Relaxed structures: YNbO2S2

In YNbO2S2, every S atom was replaced by Se or Te. Each began in the structure of YNbO2S2, and the atoms and the lattice relaxed within its symmetry.

YNbO2Se2 (P-4m2), held on the lattice of YNbO2S2, relaxed in PBE:
{"group": "P-4m2", "cell": {"a": 4.074, "c": 6.088}, "sites": [["Nb", "1a", 0, 0, 0], ["O", "2g", 0, 0.5, 0.6916], ["Se", "2g", 0, 0.5, 0.1962], ["Y", "1c", 0.5, 0.5, 0.5]]}
